Relaxed structures: Au2Ag7

The amount of Ni in Au2Ag7 was varied, by putting it in place of one Au atom in cells of 27 and 18 atoms. In each cell the atoms and the lattice relaxed.

Au2Ag7 (P-31m), relaxed in HSEsol:
{"group": "P-31m", "cell": {"a": 4.982, "c": 7.055}, "sites": [["Ag", "1a", 0, 0, 0], ["Ag", "6k", 0, 0.3336, 0.3342], ["Au", "2c", "1/3", "2/3", 0]]}

Ni substituting for Au in Au2Ag7 (P-31m), 16.7% Ni, relaxed in r2SCAN:
{"group": "R32", "cell": {"a": 8.666, "c": 21.218}, "sites": [["Ag", "9e", 0, 0.6673, 0.5], ["Ag", "18f", 0.1073, 0.8888, 0.3897], ["Ag", "18f", 0.1092, 0.2222, 0.7221], ["Ag", "18f", 0.1108, 0.5554, 0.7218], ["Au", "6c", 0, 0, 0.1667], ["Au", "9e", 0, 0.3202, 0.5], ["Ni", "3b", 0, 0, 0.5]]}

Ni substituting for Au in Au2Ag7 (P-31m), 16.7% Ni, relaxed in PBEsol:
{"group": "R32", "cell": {"a": 8.562, "c": 20.986}, "sites": [["Ag", "9d", 0, 0.6682, 0], ["Ag", "18f", 0.108, 0.8891, 0.8898], ["Ag", "18f", 0.1098, 0.2222, 0.222], ["Ag", "18f", 0.1108, 0.5555, 0.2218], ["Au", "6c", 0, 0, 0.3333], ["Au", "9d", 0, 0.323, 0], ["Ni", "3a", 0, 0, 0]]}

Ni substituting for Au in Au2Ag7 (P-31m), 16.7% Ni, relaxed in HSEsol:
{"group": "R32", "cell": {"a": 8.583, "c": 21.041}, "sites": [["Ag", "9d", 0, 0.6688, 0], ["Ag", "18f", 0.1083, 0.8895, 0.89], ["Ag", "18f", 0.1098, 0.2222, 0.2221], ["Ag", "18f", 0.1108, 0.5554, 0.222], ["Au", "6c", 0, 0, 0.3333], ["Au", "9d", 0, 0.3238, 0], ["Ni", "3a", 0, 0, 0]]}

Ni substituting for Au in Au2Ag7 (P-31m), 16.7% Ni, relaxed in HSE06:
{"group": "R32", "cell": {"a": 8.719, "c": 21.339}, "sites": [["Ag", "9e", 0, 0.6687, 0.5], ["Ag", "18f", 0.1081, 0.8895, 0.3901], ["Ag", "18f", 0.1094, 0.2221, 0.7222], ["Ag", "18f", 0.1108, 0.5552, 0.7221], ["Au", "6c", 0, 0, 0.1667], ["Au", "9e", 0, 0.323, 0.5], ["Ni", "3b", 0, 0, 0.5]]}

Ni substituting for Au in Au2Ag7 (P-31m), 25% Ni, relaxed in r2SCAN:
{"group": "P312", "cell": {"a": 4.984, "c": 14.17}, "sites": [["Ag", "1a", 0, 0, 0], ["Ag", "1b", 0, 0, 0.5], ["Ag", "6l", 0.006, 0.3389, 0.1622], ["Ag", "6l", 0.3332, 0.0005, 0.6699], ["Au", "1d", "1/3", "2/3", 0.5], ["Au", "1e", "2/3", "1/3", 0], ["Au", "1f", "2/3", "1/3", 0.5], ["Ni", "1c", "1/3", "2/3", 0]]}

Ni substituting for Au in Au2Ag7 (P-31m), 25% Ni, relaxed in PBEsol:
{"group": "P312", "cell": {"a": 4.928, "c": 13.999}, "sites": [["Ag", "1a", 0, 0, 0], ["Ag", "1b", 0, 0, 0.5], ["Ag", "6l", 0.0053, 0.3382, 0.1625], ["Ag", "6l", 0.3333, 0.0004, 0.6696], ["Au", "1d", "1/3", "2/3", 0.5], ["Au", "1e", "2/3", "1/3", 0], ["Au", "1f", "2/3", "1/3", 0.5], ["Ni", "1c", "1/3", "2/3", 0]]}

Ni substituting for Au in Au2Ag7 (P-31m), 25% Ni, relaxed in HSEsol:
{"group": "P312", "cell": {"a": 4.939, "c": 14.048}, "sites": [["Ag", "1a", 0, 0, 0], ["Ag", "1b", 0, 0, 0.5], ["Ag", "6l", 0.0052, 0.3384, 0.1623], ["Ag", "6l", 0.3334, 0.0003, 0.6694], ["Au", "1d", "1/3", "2/3", 0.5], ["Au", "1e", "2/3", "1/3", 0], ["Au", "1f", "2/3", "1/3", 0.5], ["Ni", "1c", "1/3", "2/3", 0]]}

Ni substituting for Au in Au2Ag7 (P-31m), 25% Ni, relaxed in HSE06:
{"group": "P312", "cell": {"a": 5.014, "c": 14.267}, "sites": [["Ag", "1a", 0, 0, 0], ["Ag", "1b", 0, 0, 0.5], ["Ag", "6l", 0.0052, 0.3388, 0.1621], ["Ag", "6l", 0.3336, 0.0003, 0.6693], ["Au", "1d", "1/3", "2/3", 0.5], ["Au", "1e", "2/3", "1/3", 0], ["Au", "1f", "2/3", "1/3", 0.5], ["Ni", "1c", "1/3", "2/3", 0]]}
